Relaxed structures: In3GaSe3S

In strained In3GaSe3S, one In atom in 12 (site 1 of 3) was replaced by Ge, Cd or Pb. All runs used one cell of 32 atoms, in which the atoms and the lattice normal to the strained plane relaxed.

In3GaSe3S (P3m1), under +3% of biaxial strain in the (0001) plane (on the ordered crystal's own axes), relaxed in PBE+D3(BJ) (VASP):
{"group": "P3m1", "cell": {"a": 4.036, "c": 16.09}, "sites": [["Ga", "1b", "1/3", "2/3", 0.3312], ["In", "1a", 0, 0, 0.6645], ["In", "1a", 0, 0, 0.8382], ["In", "1b", "1/3", "2/3", 0.1671], ["S", "1a", 0, 0, 0.0998], ["Se", "1a", 0, 0, 0.397], ["Se", "1b", "1/3", "2/3", 0.5845], ["Se", "1b", "1/3", "2/3", 0.9176]]}

Ge substituting for In (site 1 of 3) in In3GaSe3S (P3m1), under +3% of biaxial strain in the (0001) plane (on the ordered crystal's own axes), 1 in 12, relaxed in PBE+D3(BJ) (VASP):
{"group": "P3m1", "cell": {"a": 8.072, "c": 16.067}, "sites": [["Ga", "1a", 0, 0, 0.6688], ["Ga", "3d", 0.0002, 0.5001, 0.6687], ["Ge", "1c", "2/3", "1/3", 0.1536], ["In", "1a", 0, 0, 0.8334], ["In", "1c", "2/3", "1/3", 0.3295], ["In", "3d", 0.0005, 0.5003, 0.833], ["In", "3d", 0.1646, 0.3292, 0.1634], ["In", "3d", 0.1663, 0.3327, 0.3368], ["S", "1c", "2/3", "1/3", 0.9002], ["S", "3d", 0.1669, 0.3337, 0.9012], ["Se", "1a", 0, 0, 0.0806], ["Se", "1a", 0, 0, 0.417], ["Se", "1c", "2/3", "1/3", 0.603], ["Se", "3d", 0.1668, 0.3336, 0.6027], ["Se", "3d", 0.5012, 0.0023, 0.4145], ["Se", "3d", 0.5022, 0.0043, 0.0845]]}

Cd substituting for In (site 1 of 3) in In3GaSe3S (P3m1), under +3% of biaxial strain in the (0001) plane (on the ordered crystal's own axes), 1 in 12, spin-polarized, relaxed in PBE+D3(BJ) (VASP):
{"group": "P3m1", "cell": {"a": 8.072, "c": 15.951}, "sites": [["Cd", "1c", "2/3", "1/3", 0.1596], ["Ga", "1a", 0, 0, 0.6679], ["Ga", "3d", 0.0002, 0.5001, 0.6688], ["In", "1a", 0, 0, 0.8337], ["In", "1c", "2/3", "1/3", 0.3324], ["In", "3d", 0.0002, 0.5001, 0.8345], ["In", "3d", 0.1682, 0.3363, 0.3355], ["In", "3d", 0.1695, 0.339, 0.16], ["S", "1c", "2/3", "1/3", 0.9012], ["S", "3d", 0.1663, 0.3327, 0.9013], ["Se", "1a", 0, 0, 0.0852], ["Se", "1a", 0, 0, 0.4142], ["Se", "1c", "2/3", "1/3", 0.6028], ["Se", "3d", 0.0018, 0.5009, 0.0819], ["Se", "3d", 0.1668, 0.3337, 0.6022], ["Se", "3d", 0.5004, 0.0007, 0.4168]]}

Pb substituting for In (site 1 of 3) in In3GaSe3S (P3m1), under +3% of biaxial strain in the (0001) plane (on the ordered crystal's own axes), 1 in 12, spin-polarized, relaxed in PBE+D3(BJ) (VASP):
{"group": "P3m1", "cell": {"a": 8.072, "c": 16.228}, "sites": [["Ga", "1a", 0, 0, 0.669], ["Ga", "3d", 0.0003, 0.5002, 0.6689], ["In", "1a", 0, 0, 0.8314], ["In", "1c", "2/3", "1/3", 0.3506], ["In", "3d", 0, 0.5, 0.8317], ["In", "3d", 0.1672, 0.3344, 0.3347], ["In", "3d", 0.1677, 0.3354, 0.1619], ["Pb", "1c", "2/3", "1/3", 0.1609], ["S", "1c", "2/3", "1/3", 0.8989], ["S", "3d", 0.1664, 0.3328, 0.8985], ["Se", "1a", 0, 0, 0.0842], ["Se", "1a", 0, 0, 0.4132], ["Se", "1c", "2/3", "1/3", 0.6036], ["Se", "3d", 0.0127, 0.5064, 0.4192], ["Se", "3d", 0.0154, 0.5077, 0.0777], ["Se", "3d", 0.1665, 0.333, 0.6035]]}
